Relaxed structures: CsO3Cl

Films of CsO3Cl with (11-20) faces were cut to different thicknesses. Each has the bulk's composition, and bare surfaces. The in-plane lattice was held at the bulk's, and all atoms relaxed.

CsO3Cl (R3m), relaxed in AM05 (SIESTA):
{"group": "R3m", "cell": {"a": 6.414, "c": 8.544}, "sites": [["Cl", "3a", 0, 0, 0.4929], ["Cs", "3a", 0, 0, 0.9509], ["O", "9b", 0.2054, 0.4108, 0.2267]]}

The (11-20) surface of CsO3Cl (R3m), 6.3 Å film, relaxed in r2SCAN (VASP):
10
Lattice="6.5949 0.0774 0 -0.2305 4.595 0 0 0 18.579" pbc="T T F"
O 0.881 2.493 6.622
Cs 2.917 0.262 7.71
O 6.072 0.985 7.747
Cl 6.452 2.426 7.682
O 0.552 2.657 8.977
O 3.849 2.696 9.602
O 2.774 0.946 10.832
Cs 6.214 0.301 10.869
Cl 3.154 2.387 10.897
O 4.179 2.532 11.957

The (11-20) surface of CsO3Cl (R3m), 6.3 Å film, relaxed in PBEsol (VASP):
10
Lattice="6.6359 -0.0001 0 -0.2858 4.5812 0 0 0 18.579" pbc="T T F"
O 0.931 2.439 6.647
O 6.057 0.905 7.741
Cl 6.481 2.343 7.666
Cs 2.917 0.242 7.758
O 0.491 2.665 8.994
O 3.809 2.665 9.585
Cs 6.235 0.242 10.821
O 2.739 0.905 10.838
Cl 3.164 2.343 10.913
O 4.249 2.439 11.932

The (11-20) surface of CsO3Cl (R3m), 6.3 Å film, relaxed in AM05 (SIESTA):
10
Lattice="6.7889 -0.0474 0 -0.325 4.6612 0 0 0 18.579" pbc="T T F"
O 0.946 2.478 6.639
Cl -0.156 2.371 7.686
Cs 2.929 0.247 7.758
O 6.198 0.859 7.76
O 0.499 2.711 9.042
O 3.894 2.688 9.537
Cs 6.323 0.224 10.821
O 2.803 0.883 10.819
Cl 3.239 2.348 10.893
O 4.341 2.454 11.94

The (11-20) surface of CsO3Cl (R3m), 9.5 Å film, relaxed in r2SCAN (VASP):
15
Lattice="6.5949 0.0774 0 -0.2305 4.595 0 0 0 21.7508" pbc="T T F"
O 0.957 2.475 6.569
Cl -0.087 2.352 7.617
Cs 2.958 0.238 7.699
O 6.094 0.998 7.673
O 0.597 2.649 8.918
O 3.865 2.655 9.679
Cs 6.194 0.324 10.875
O 2.749 0.913 10.875
Cl 3.014 2.383 10.875
O 3.865 2.655 12.072
O 0.597 2.649 12.832
Cs 2.958 0.238 14.051
O 6.094 0.998 14.078
Cl -0.087 2.352 14.134
O 0.957 2.475 15.182

The (11-20) surface of CsO3Cl (R3m), 9.5 Å film, relaxed in PBEsol (VASP):
15
Lattice="6.6359 -0.0001 0 -0.2858 4.5812 0 0 0 21.7508" pbc="T T F"
O 1.028 2.408 6.628
Cl -0.082 2.344 7.627
Cs 2.98 0.209 7.748
O 6.09 0.92 7.698
O 0.543 2.663 8.963
O 3.833 2.615 9.672
Cs 6.204 0.261 10.875
O 2.711 0.861 10.875
Cl 2.976 2.342 10.875
O 3.833 2.615 12.079
O 0.543 2.663 12.788
Cs 2.98 0.209 14.002
O 6.09 0.92 14.053
Cl -0.082 2.344 14.124
O 1.028 2.408 15.122

The (11-20) surface of CsO3Cl (R3m), 9.5 Å film, relaxed in AM05 (SIESTA):
15
Lattice="6.7889 -0.0474 0 -0.325 4.6612 0 0 0 21.7508" pbc="T T F"
O 1.052 2.427 6.593
Cl -0.079 2.363 7.617
Cs 2.981 0.211 7.745
O 6.232 0.866 7.699
O 0.553 2.709 8.979
O 3.91 2.652 9.645
Cs 6.33 0.246 10.875
O 2.761 0.861 10.875
Cl 3.041 2.369 10.875
O 3.91 2.652 12.106
O 0.553 2.709 12.772
Cs 2.981 0.211 14.006
O 6.232 0.866 14.052
Cl -0.079 2.363 14.134
O 1.052 2.427 15.158

The (11-20) surface of CsO3Cl (R3m), 12.7 Å film, relaxed in r2SCAN (VASP):
20
Lattice="6.5949 0.0774 0 -0.2305 4.595 0 0 0 24.9226" pbc="T T F"
O 0.964 2.472 6.55
Cl -0.074 2.345 7.601
Cs 2.975 0.238 7.663
O 6.114 0.989 7.66
O 0.614 2.645 8.9
O 3.888 2.662 9.629
O 2.773 0.919 10.825
Cl 3.05 2.386 10.836
Cs 6.225 0.306 10.85
O 3.918 2.646 12.022
O 0.62 2.607 12.901
Cs 2.927 0.267 14.072
O 6.07 0.957 14.098
Cl 6.348 2.425 14.087
O 0.591 2.623 15.294
O 3.911 2.684 16.023
Cs 6.272 0.277 17.259
O 2.817 0.95 17.262
Cl 3.224 2.384 17.322
O 4.262 2.51 18.373

The (11-20) surface of CsO3Cl (R3m), 12.7 Å film, relaxed in PBEsol (VASP):
20
Lattice="6.6359 -0.0001 0 -0.2858 4.5812 0 0 0 24.9226" pbc="T T F"
O 1.049 2.406 6.62
Cl -0.058 2.336 7.621
Cs 3.005 0.208 7.74
O 6.12 0.91 7.692
O 0.569 2.655 8.957
O 3.867 2.618 9.651
Cs 6.236 0.239 10.853
O 2.738 0.867 10.852
Cl 3.019 2.344 10.863
O 3.888 2.605 12.058
O 0.57 2.605 12.865
Cs 2.919 0.239 14.069
O 6.056 0.867 14.071
Cl 6.337 2.344 14.06
O 0.55 2.618 15.272
O 3.887 2.655 15.966
Cs 6.323 0.208 17.183
O 2.802 0.91 17.231
Cl 3.26 2.336 17.301
O 4.367 2.406 18.302

The (11-20) surface of CsO3Cl (R3m), 12.7 Å film, relaxed in AM05 (SIESTA):
20
Lattice="6.7889 -0.0474 0 -0.325 4.6612 0 0 0 24.9226" pbc="T T F"
O 1.063 2.426 6.584
Cl -0.062 2.352 7.613
Cs 3.003 0.206 7.727
O 6.258 0.851 7.692
O 0.575 2.696 8.974
O 3.946 2.648 9.602
Cs 6.361 0.222 10.846
O 2.798 0.86 10.841
Cl 3.093 2.365 10.847
O 3.98 2.638 12.063
O 0.586 2.662 12.859
Cs 2.966 0.246 14.077
O 6.192 0.836 14.082
Cl 6.488 2.341 14.075
O 0.551 2.672 15.32
O 3.969 2.672 15.949
Cs 6.398 0.183 17.196
O 2.864 0.875 17.23
Cl 3.332 2.328 17.31
O 4.458 2.402 18.339
